Relaxed structures: Mo5Ge3

Shear strain was applied to Mo5Ge3 between [100] and [001]. The strain is the decrease of the right angle between them, in hundredths of a radian. Only the atoms relaxed in the strained cells.

Mo5Ge3 (I4/mcm), relaxed in HSE06:
{"group": "I4/mcm", "cell": {"a": 9.803, "c": 4.932}, "sites": [["Ge", "4a", 0, 0, 0.25], ["Ge", "8h", 0.1679, 0.3321, 0.5], ["Mo", "4b", 0, 0.5, 0.25], ["Mo", "16k", 0.0777, 0.2304, 0]]}

Mo5Ge3 (I4/mcm), +0.75% shear strain between [100] and [001], relaxed in r2SCAN:
{"group": "C2/c", "cell": {"a": 10.992, "b": 9.847, "c": 4.958, "beta": 116.38}, "sites": [["Ge", "4e", 0, 0, 0.75], ["Ge", "8f", 0.1679, 0.332, 0.6677], ["Mo", "4e", 0, 0.4999, 0.25], ["Mo", "8f", 0.0774, 0.2299, 0.0774], ["Mo", "8f", 0.2299, 0.0774, 0.7304]]}

Mo5Ge3 (I4/mcm), +0.75% shear strain between [100] and [001], relaxed in PBEsol:
{"group": "C2/c", "cell": {"a": 10.935, "b": 9.797, "c": 4.931, "beta": 116.37}, "sites": [["Ge", "4e", 0, 0, 0.75], ["Ge", "8f", 0.1682, 0.3318, 0.6679], ["Mo", "4e", 0, 0.4999, 0.25], ["Mo", "8f", 0.077, 0.2297, 0.0768], ["Mo", "8f", 0.2297, 0.077, 0.7301]]}

Mo5Ge3 (I4/mcm), +0.75% shear strain between [100] and [001], relaxed in HSE06:
{"group": "C2/c", "cell": {"a": 10.941, "b": 9.803, "c": 4.932, "beta": 116.36}, "sites": [["Ge", "4e", 0, 0.0001, 0.75], ["Ge", "8f", 0.1679, 0.332, 0.6678], ["Mo", "4e", 0, 0.4999, 0.25], ["Mo", "8f", 0.0778, 0.2304, 0.0779], ["Mo", "8f", 0.2305, 0.0777, 0.7309]]}

Mo5Ge3 (I4/mcm), +1.5% shear strain between [100] and [001], relaxed in r2SCAN:
{"group": "C2/c", "cell": {"a": 10.959, "b": 9.847, "c": 4.958, "beta": 116.04}, "sites": [["Ge", "4e", 0, 0.0001, 0.75], ["Ge", "8f", 0.1679, 0.332, 0.6674], ["Mo", "4e", 0, 0.4998, 0.25], ["Mo", "8f", 0.0774, 0.2299, 0.0774], ["Mo", "8f", 0.2299, 0.0774, 0.7309]]}

Mo5Ge3 (I4/mcm), +1.5% shear strain between [100] and [001], relaxed in PBEsol:
{"group": "C2/c", "cell": {"a": 10.902, "b": 9.797, "c": 4.931, "beta": 116.03}, "sites": [["Ge", "4e", 0, 0, 0.75], ["Ge", "8f", 0.1682, 0.3317, 0.6675], ["Mo", "4e", 0, 0.4999, 0.25], ["Mo", "8f", 0.077, 0.2297, 0.0767], ["Mo", "8f", 0.2297, 0.077, 0.7306]]}

Mo5Ge3 (I4/mcm), +1.5% shear strain between [100] and [001], relaxed in HSE06:
{"group": "C2/c", "cell": {"a": 10.908, "b": 9.803, "c": 4.932, "beta": 116.02}, "sites": [["Ge", "4e", 0, 0.0002, 0.75], ["Ge", "8f", 0.1679, 0.332, 0.6676], ["Mo", "4e", 0, 0.4998, 0.25], ["Mo", "8f", 0.0778, 0.2304, 0.0781], ["Mo", "8f", 0.2305, 0.0777, 0.7315]]}

Mo5Ge3 (I4/mcm), +2.25% shear strain between [100] and [001], relaxed in r2SCAN:
{"group": "C2/c", "cell": {"a": 10.926, "b": 9.847, "c": 4.959, "beta": 115.69}, "sites": [["Ge", "4e", 0, 0.0001, 0.75], ["Ge", "8f", 0.1679, 0.332, 0.6671], ["Mo", "4e", 0, 0.4997, 0.25], ["Mo", "8f", 0.0774, 0.2298, 0.0774], ["Mo", "8f", 0.23, 0.0773, 0.7314]]}

Mo5Ge3 (I4/mcm), +2.25% shear strain between [100] and [001], relaxed in PBEsol:
{"group": "C2/c", "cell": {"a": 10.869, "b": 9.797, "c": 4.931, "beta": 115.69}, "sites": [["Ge", "4e", 0, 0, 0.75], ["Ge", "8f", 0.1682, 0.3317, 0.6672], ["Mo", "4e", 0, 0.4998, 0.25], ["Mo", "8f", 0.077, 0.2297, 0.0766], ["Mo", "8f", 0.2298, 0.0769, 0.7311]]}

Mo5Ge3 (I4/mcm), +2.25% shear strain between [100] and [001], relaxed in HSE06:
{"group": "C2/c", "cell": {"a": 10.875, "b": 9.803, "c": 4.932, "beta": 115.68}, "sites": [["Ge", "4e", 0, 0.0004, 0.75], ["Ge", "8f", 0.1679, 0.332, 0.6674], ["Mo", "4e", 0, 0.4997, 0.25], ["Mo", "8f", 0.0778, 0.2304, 0.0783], ["Mo", "8f", 0.2305, 0.0777, 0.732]]}
